Relaxed structures: Ge5Si2C9

The amount of Li in Ge5Si2C9 was varied, by putting it in place of one Si atom (next to 1 C) in cells of 64 and 32 atoms. In each cell the atoms and the lattice relaxed.

Ge5Si2C9 (Pm), relaxed in HSE06:
{"group": "Pm", "cell": {"a": 6.039, "b": 2.908, "c": 10.846, "beta": 105.22}, "sites": [["C", "1a", 0.0726, 0, 0.0363], ["C", "1a", 0.4835, 0, 0.496], ["C", "1a", 0.6172, 0, 0.0297], ["C", "1b", 0.1087, 0.5, 0.0956], ["C", "1b", 0.1597, 0.5, 0.24], ["C", "1b", 0.5348, 0.5, 0.8278], ["C", "1b", 0.593, 0.5, 0.9718], ["C", "1b", 0.7557, 0.5, 0.7712], ["C", "1b", 0.93, 0.5, 0.2825], ["Ge", "1a", 0.2284, 0, 0.5664], ["Ge", "1a", 0.3742, 0, 0.307], ["Ge", "1a", 0.717, 0, 0.2141], ["Ge", "1a", 0.9664, 0, 0.8466], ["Ge", "1b", 0.6738, 0.5, 0.5747], ["Si", "1a", 0.3344, 0, 0.7851], ["Si", "1b", 0.9504, 0.5, 0.4553]]}

Ge5Si2C9 (Pm), relaxed in HSEsol:
{"group": "Pm", "cell": {"a": 6.001, "b": 2.893, "c": 10.796, "beta": 105.23}, "sites": [["C", "1a", 0.0726, 0, 0.0362], ["C", "1a", 0.4836, 0, 0.4961], ["C", "1a", 0.6172, 0, 0.0295], ["C", "1b", 0.1086, 0.5, 0.0953], ["C", "1b", 0.1596, 0.5, 0.24], ["C", "1b", 0.5354, 0.5, 0.8276], ["C", "1b", 0.5934, 0.5, 0.9719], ["C", "1b", 0.7559, 0.5, 0.771], ["C", "1b", 0.9298, 0.5, 0.2822], ["Ge", "1a", 0.2281, 0, 0.5665], ["Ge", "1a", 0.375, 0, 0.3074], ["Ge", "1a", 0.7164, 0, 0.2139], ["Ge", "1a", 0.9667, 0, 0.8467], ["Ge", "1b", 0.6743, 0.5, 0.5751], ["Si", "1a", 0.3339, 0, 0.7852], ["Si", "1b", 0.9497, 0.5, 0.4552]]}

Li substituting for Si (next to 1 C) in Ge5Si2C9 (Pm), 12.5% Li, relaxed in PBEsol:
64
Lattice="-5.961 -5.5878 0.4119 -5.9611 5.5878 0.4119 2.7144 0.0001 -10.9959" pbc="T T T"
C -0.841 -1.397 -10.386
C -0.841 1.393 -10.405
C -6.785 -1.397 -10.048
C -6.802 1.401 -9.993
Ge -3.475 -2.79 -9.012
Ge -3.475 -0.004 -9.012
Ge -3.5 2.786 -9.014
C -0.864 -1.397 -8.887
C -0.89 1.396 -8.9
C -6.838 -1.397 -8.557
Ge -9.461 0.008 -8.602
C -6.851 1.398 -8.488
C -2.237 -1.397 -8.256
Si 0.283 0.011 -8.296
C -2.265 1.397 -8.258
Si -5.706 -2.79 -7.946
C -8.199 -1.397 -7.929
Si -5.706 -0.004 -7.946
Si -5.679 2.782 -7.884
C -8.226 1.397 -7.846
Ge -2.498 -1.397 -6.197
Ge -2.54 1.328 -6.17
Ge -8.705 -1.397 -5.957
Ge 0.382 -0.163 -5.955
Ge -8.501 1.465 -5.758
Ge -5.903 -2.699 -5.636
Ge -5.903 -0.095 -5.636
Ge -5.579 2.957 -5.543
C -1.432 -0.006 -5.341
C -1.702 2.84 -5.329
C -7.663 -0.046 -4.917
C -7.393 2.8 -4.929
Si -4.363 -4.039 -4.501
Si -4.363 1.245 -4.501
Si -4.23 -1.397 -4.43
Li -3.827 4.191 -4.271
Ge -1.586 -0.036 -3.392
Ge -7.547 2.83 -2.98
Ge -7.537 -2.81 -2.944
Ge -7.537 0.016 -2.944
C -4.93 -4.171 -2.678
C -4.918 -1.397 -2.656
C -4.93 1.377 -2.678
C -4.957 4.191 -2.652
C -6.31 -1.397 -2.152
C -6.306 -4.21 -2.149
C -6.306 1.416 -2.149
C -6.257 4.191 -2.086
Ge -3.739 2.8 -1.989
Ge -3.693 -2.794 -1.93
Ge -3.693 0 -1.93
Ge -9.7 -0.007 -1.577
C -6.416 -4.199 -0.642
C -6.417 -1.397 -0.642
C -6.416 1.405 -0.642
C -6.425 4.191 -0.603
C -0.429 0.007 -0.41
C -6.378 -2.792 -0.015
C -3.574 -2.786 -0.003
C -6.378 -0.002 -0.015
C -3.574 -0.008 -0.003
C -6.39 2.787 0.002
C -3.537 2.781 -0.05
C -9.498 0.013 0.362

Li substituting for Si (next to 1 C) in Ge5Si2C9 (Pm), 12.5% Li, relaxed in HSE06:
64
Lattice="-6.0059 -5.6022 0.3653 -6.0059 5.6021 0.3653 2.6547 0.0001 -10.9123" pbc="T T T"
C -0.929 -1.401 -10.369
C -0.937 1.398 -10.366
C -6.922 -1.401 -10.053
C -6.943 1.404 -10
Ge -3.555 -2.799 -8.968
Ge -3.555 -0.003 -8.968
Ge -3.581 2.797 -8.954
C -0.942 -1.401 -8.874
C -0.975 1.4 -8.857
C -6.963 -1.401 -8.564
Ge -9.587 0.004 -8.589
C -6.981 1.401 -8.492
Si 0.182 0.009 -8.277
C -2.314 -1.401 -8.232
C -2.36 1.4 -8.197
Si -5.838 -2.797 -7.975
Si -5.838 -0.005 -7.975
C -8.319 -1.401 -7.917
Si -5.824 2.792 -7.912
C -8.366 1.401 -7.832
Ge -2.589 -1.401 -6.169
Ge -2.568 1.348 -6.09
Ge -8.76 -1.401 -5.935
Ge 0.278 -0.18 -5.948
Ge -5.958 -2.704 -5.667
Ge -5.958 -0.097 -5.667
Ge -8.574 1.453 -5.724
Ge -5.727 2.981 -5.583
C -1.519 -0.021 -5.298
C -7.7 -2.756 -4.93
C -7.7 -0.045 -4.93
C -7.525 2.822 -4.932
Si -4.479 -4.101 -4.557
Si -4.479 1.3 -4.557
Si -4.327 -1.401 -4.44
Li -4.003 4.202 -4.338
Ge -1.597 -0.047 -3.346
Ge -7.566 -2.819 -2.958
Ge -7.566 0.018 -2.958
Ge -7.603 2.849 -2.981
C -4.968 -4.213 -2.716
C -4.977 -1.401 -2.675
C -4.968 1.412 -2.716
C -5.011 4.202 -2.679
C -6.363 -4.244 -2.187
C -6.392 -1.401 -2.178
C -6.363 1.443 -2.187
C -6.292 4.202 -2.095
Ge -3.773 -2.809 -1.985
Ge -3.773 0.008 -1.985
Ge -3.774 2.818 -2.023
Ge -9.779 -0.017 -1.658
C -6.454 -4.217 -0.672
C -6.471 -1.401 -0.667
C -6.454 1.415 -0.672
C -6.457 4.202 -0.616
C -0.414 0.008 -0.385
C -3.607 -2.798 -0.062
C -3.607 -0.003 -0.062
C -3.569 2.789 -0.091
C -6.414 -2.802 -0.048
C -6.414 0.001 -0.048
C -6.42 2.793 -0.02
C -9.575 0.012 0.275

Li substituting for Si (next to 1 C) in Ge5Si2C9 (Pm), 25% Li, relaxed in PBEsol:
32
Lattice="0 5.6191 0 -5.9775 0 0.3507 3.3613 2.8095 10.5498" pbc="T T T"
C -3.569 1.405 0.532
C -3.539 4.214 0.503
Ge -0.235 2.814 1.583
Ge -0.235 5.614 1.583
C -3.626 1.405 2.044
C -3.582 4.214 1.996
Si -2.472 2.797 2.615
C -4.947 4.214 2.627
Si -2.472 5.631 2.615
C -5.016 1.405 2.698
Ge 0.672 4.214 4.265
Ge 0.804 1.405 4.482
Ge -2.421 3.018 4.932
Ge -2.421 5.411 4.932
C -4.229 2.863 5.593
C -4.229 5.565 5.593
Si -1.151 7.024 5.964
Li -0.642 4.214 6.195
Ge 1.771 2.826 7.203
Ge 1.771 5.602 7.203
C -1.598 7.024 7.822
C -1.637 4.214 7.867
C -2.966 4.214 8.407
C -2.982 7.024 8.35
Ge -0.421 2.832 8.532
Ge -0.421 5.597 8.532
C 2.881 4.214 9.55
C 2.903 7.024 9.515
C 2.936 2.81 10.151
C 2.936 5.618 10.151
C -0.183 2.807 10.461
C -0.183 5.622 10.461

Li substituting for Si (next to 1 C) in Ge5Si2C9 (Pm), 25% Li, relaxed in HSE06:
32
Lattice="0 5.6413 0 -6.028 0 0.2947 3.4857 2.8206 10.5017" pbc="T T T"
C -3.603 1.41 0.488
C -3.57 4.231 0.458
Ge -0.199 2.828 1.62
Ge -0.199 5.633 1.62
C -3.591 4.231 1.948
C -3.641 1.41 2.003
Si -2.515 2.81 2.535
Si -2.515 5.651 2.535
C -4.989 4.231 2.582
C -5.073 1.41 2.668
Ge 0.733 4.231 4.283
Ge 0.872 1.41 4.498
Ge -2.435 3.033 4.836
Ge -2.435 5.429 4.836
C -4.217 2.869 5.531
C -4.217 5.592 5.531
Si -1.156 7.052 5.842
Li -0.721 4.231 6.066
Ge 1.895 2.841 7.189
Ge 1.895 5.621 7.189
C -1.512 7.052 7.722
C -1.552 4.231 7.796
C -2.889 4.231 8.327
C -2.903 7.052 8.259
Ge -0.342 2.844 8.439
Ge -0.342 5.618 8.439
C 3.018 4.231 9.527
C 3.045 7.052 9.488
C 3.082 2.821 10.131
C 3.082 5.641 10.131
C -0.099 2.815 10.363
C -0.099 5.647 10.363

Li substituting for Si (next to 1 C) in Ge5Si2C9 (Pm), 25% Li, relaxed in HSEsol:
32
Lattice="0 5.615 0 -5.9732 0 0.305 3.434 2.8074 10.455" pbc="T T T"
C -3.569 1.404 0.495
C -3.536 4.211 0.465
Ge -0.204 2.814 1.605
Ge -0.204 5.609 1.605
C -3.611 1.404 2.006
C -3.561 4.211 1.951
Si -2.485 2.798 2.538
Si -2.485 5.625 2.538
C -4.951 4.211 2.577
C -5.03 1.404 2.665
Ge 0.718 4.211 4.25
Ge 0.851 1.404 4.465
Ge -2.412 3.022 4.831
Ge -2.412 5.4 4.831
C -4.195 2.859 5.514
C -4.195 5.563 5.514
Si -1.146 7.019 5.833
Li -0.683 4.211 6.065
Ge 1.854 2.827 7.153
Ge 1.854 5.595 7.153
C -1.515 7.019 7.701
C -1.556 4.211 7.768
C -2.902 7.019 8.23
C -2.891 4.211 8.294
Ge -0.354 2.83 8.413
Ge -0.354 5.592 8.413
C 2.99 7.019 9.444
C 2.963 4.211 9.481
C 3.027 2.808 10.082
C 3.027 5.614 10.082
C -0.114 2.803 10.327
C -0.114 5.619 10.327
